Relaxed structures: TiMo2Si2C5

In TiMo2Si2C5, one Ti atom in 4 was replaced by In or Ta. All runs used one cell of 40 atoms, in which the atoms and the lattice relaxed.

TiMo2Si2C5 (R3m), relaxed in r2SCAN:
{"group": "R3m", "cell": {"a": 3.169, "c": 40.703}, "sites": [["C", "3a", 0, 0, 0.1361], ["C", "3a", 0, 0, 0.3986], ["C", "3a", 0, 0, 0.6005], ["C", "3a", 0, 0, 0.873], ["C", "3a", 0, 0, 0.995], ["Mo", "3a", 0, 0, 0.1843], ["Mo", "3a", 0, 0, 0.4471], ["Si", "3a", 0, 0, 0.6483], ["Si", "3a", 0, 0, 0.9201], ["Ti", "3a", 0, 0, 0.0469]]}

TiMo2Si2C5 (R3m), relaxed in PBEsol:
{"group": "R3m", "cell": {"a": 3.154, "c": 40.563}, "sites": [["C", "3a", 0, 0, 0.1359], ["C", "3a", 0, 0, 0.3985], ["C", "3a", 0, 0, 0.6006], ["C", "3a", 0, 0, 0.8729], ["C", "3a", 0, 0, 0.9952], ["Mo", "3a", 0, 0, 0.1841], ["Mo", "3a", 0, 0, 0.4469], ["Si", "3a", 0, 0, 0.6486], ["Si", "3a", 0, 0, 0.9202], ["Ti", "3a", 0, 0, 0.047]]}

TiMo2Si2C5 (R3m), relaxed in r2SCAN+SOC:
{"group": "R3m", "cell": {"a": 3.17, "c": 40.679}, "sites": [["C", "3a", 0, 0, 0.005], ["C", "3a", 0, 0, 0.127], ["C", "3a", 0, 0, 0.3995], ["C", "3a", 0, 0, 0.6014], ["C", "3a", 0, 0, 0.864], ["Mo", "3a", 0, 0, 0.5529], ["Mo", "3a", 0, 0, 0.8157], ["Si", "3a", 0, 0, 0.0799], ["Si", "3a", 0, 0, 0.3516], ["Ti", "3a", 0, 0, 0.953]]}

In substituting for Ti in TiMo2Si2C5 (R3m), 1 in 4, relaxed in r2SCAN:
{"group": "R3m", "cell": {"a": 6.332, "c": 41.25}, "sites": [["C", "3a", 0, 0, 0.0095], ["C", "3a", 0, 0, 0.1268], ["C", "3a", 0, 0, 0.3997], ["C", "3a", 0, 0, 0.6017], ["C", "3a", 0, 0, 0.8619], ["C", "9b", 0.0017, 0.5009, 0.4002], ["C", "9b", 0.0018, 0.5009, 0.1269], ["C", "9b", 0.1668, 0.3336, 0.3386], ["C", "9b", 0.1682, 0.3363, 0.1966], ["C", "9b", 0.1736, 0.3471, 0.9319], ["In", "3a", 0, 0, 0.9572], ["Mo", "3a", 0, 0, 0.5528], ["Mo", "3a", 0, 0, 0.8143], ["Mo", "9b", 0.0037, 0.5018, 0.5516], ["Mo", "9b", 0.1668, 0.3337, 0.1488], ["Si", "3a", 0, 0, 0.0804], ["Si", "3a", 0, 0, 0.3522], ["Si", "9b", 0.0004, 0.5002, 0.0805], ["Si", "9b", 0.0038, 0.5019, 0.3533], ["Ti", "9b", 0.0021, 0.5011, 0.9528]]}

In substituting for Ti in TiMo2Si2C5 (R3m), 1 in 4, relaxed in PBEsol:
{"group": "R3m", "cell": {"a": 6.294, "c": 41.205}, "sites": [["C", "3a", 0, 0, 0.1382], ["C", "3a", 0, 0, 0.3983], ["C", "3a", 0, 0, 0.6005], ["C", "3a", 0, 0, 0.8733], ["C", "3a", 0, 0, 0.9903], ["C", "9b", 0.0003, 0.5002, 0.995], ["C", "9b", 0.0035, 0.5017, 0.1366], ["C", "9b", 0.0129, 0.5065, 0.4015], ["C", "9b", 0.1676, 0.3353, 0.9332], ["C", "9b", 0.1677, 0.3355, 0.2064], ["In", "3a", 0, 0, 0.0423], ["Mo", "3a", 0, 0, 0.1856], ["Mo", "3a", 0, 0, 0.4469], ["Mo", "9b", 0.1667, 0.3334, 0.5177], ["Mo", "9b", 0.1688, 0.3376, 0.7817], ["Si", "3a", 0, 0, 0.648], ["Si", "3a", 0, 0, 0.9198], ["Si", "9b", 0.167, 0.3339, 0.2529], ["Si", "9b", 0.169, 0.3379, 0.9801], ["Ti", "9b", 0.1678, 0.3356, 0.3804]]}

In substituting for Ti in TiMo2Si2C5 (R3m), 1 in 4, relaxed in r2SCAN+SOC:
{"group": "R3m", "cell": {"a": 6.332, "c": 41.243}, "sites": [["C", "3a", 0, 0, 0.0095], ["C", "3a", 0, 0, 0.1268], ["C", "3a", 0, 0, 0.3997], ["C", "3a", 0, 0, 0.6017], ["C", "3a", 0, 0, 0.862], ["C", "9b", 0.0017, 0.5008, 0.1269], ["C", "9b", 0.0018, 0.5009, 0.4002], ["C", "9b", 0.1668, 0.3336, 0.3386], ["C", "9b", 0.168, 0.336, 0.1967], ["C", "9b", 0.1736, 0.3473, 0.9319], ["In", "3a", 0, 0, 0.9572], ["Mo", "3a", 0, 0, 0.5527], ["Mo", "3a", 0, 0, 0.8143], ["Mo", "9b", 0.004, 0.502, 0.5516], ["Mo", "9b", 0.1668, 0.3335, 0.1488], ["Si", "3a", 0, 0, 0.0803], ["Si", "3a", 0, 0, 0.3522], ["Si", "9b", 0.0004, 0.5002, 0.0805], ["Si", "9b", 0.0038, 0.5019, 0.3533], ["Ti", "9b", 0.002, 0.501, 0.9528]]}

Ta substituting for Ti in TiMo2Si2C5 (R3m), 1 in 4, relaxed in r2SCAN:
{"group": "R3m", "cell": {"a": 6.348, "c": 40.789}, "sites": [["C", "3a", 0, 0, 0.0055], ["C", "3a", 0, 0, 0.1271], ["C", "3a", 0, 0, 0.3995], ["C", "3a", 0, 0, 0.6008], ["C", "3a", 0, 0, 0.8634], ["C", "9b", 0.0008, 0.5004, 0.127], ["C", "9b", 0.0022, 0.5011, 0.8638], ["C", "9b", 0.1667, 0.3334, 0.733], ["C", "9b", 0.1668, 0.3335, 0.3385], ["C", "9b", 0.1686, 0.3372, 0.935], ["Mo", "3a", 0, 0, 0.5523], ["Mo", "3a", 0, 0, 0.8154], ["Mo", "9b", 0, 0.5, 0.8157], ["Mo", "9b", 0.0012, 0.5006, 0.5525], ["Si", "3a", 0, 0, 0.0801], ["Si", "3a", 0, 0, 0.3518], ["Si", "9b", 0.0004, 0.5002, 0.0801], ["Si", "9b", 0.0026, 0.5013, 0.352], ["Ta", "3a", 0, 0, 0.9532], ["Ti", "9b", 0.168, 0.3361, 0.2862]]}

Ta substituting for Ti in TiMo2Si2C5 (R3m), 1 in 4, relaxed in PBEsol:
{"group": "R3m", "cell": {"a": 6.319, "c": 40.657}, "sites": [["C", "3a", 0, 0, 0.0054], ["C", "3a", 0, 0, 0.1273], ["C", "3a", 0, 0, 0.3994], ["C", "3a", 0, 0, 0.6008], ["C", "3a", 0, 0, 0.8636], ["C", "9b", 0.0004, 0.5002, 0.127], ["C", "9b", 0.0024, 0.5012, 0.8639], ["C", "9b", 0.1667, 0.3335, 0.7329], ["C", "9b", 0.1667, 0.3335, 0.3383], ["C", "9b", 0.1692, 0.3383, 0.9349], ["Mo", "3a", 0, 0, 0.5525], ["Mo", "3a", 0, 0, 0.8156], ["Mo", "9b", 0.0008, 0.5004, 0.5527], ["Mo", "9b", 0.1669, 0.3338, 0.1491], ["Si", "3a", 0, 0, 0.0801], ["Si", "3a", 0, 0, 0.3515], ["Si", "9b", 0.0004, 0.5002, 0.0799], ["Si", "9b", 0.0026, 0.5013, 0.3518], ["Ta", "3a", 0, 0, 0.9532], ["Ti", "9b", 0.1681, 0.3363, 0.2862]]}

Ta substituting for Ti in TiMo2Si2C5 (R3m), 1 in 4, relaxed in r2SCAN+SOC:
{"group": "R3m", "cell": {"a": 6.349, "c": 40.771}, "sites": [["C", "3a", 0, 0, 0.0054], ["C", "3a", 0, 0, 0.1272], ["C", "3a", 0, 0, 0.3995], ["C", "3a", 0, 0, 0.6008], ["C", "3a", 0, 0, 0.8634], ["C", "9b", 0.0005, 0.5003, 0.127], ["C", "9b", 0.0022, 0.5011, 0.8639], ["C", "9b", 0.1667, 0.3335, 0.7329], ["C", "9b", 0.1668, 0.3335, 0.3385], ["C", "9b", 0.1686, 0.3371, 0.935], ["Mo", "3a", 0, 0, 0.5523], ["Mo", "3a", 0, 0, 0.8154], ["Mo", "9b", 0.0011, 0.5006, 0.5524], ["Mo", "9b", 0.1669, 0.3338, 0.149], ["Si", "3a", 0, 0, 0.0802], ["Si", "3a", 0, 0, 0.3517], ["Si", "9b", 0.0004, 0.5002, 0.08], ["Si", "9b", 0.0026, 0.5013, 0.352], ["Ta", "3a", 0, 0, 0.9532], ["Ti", "9b", 0.168, 0.336, 0.2862]]}
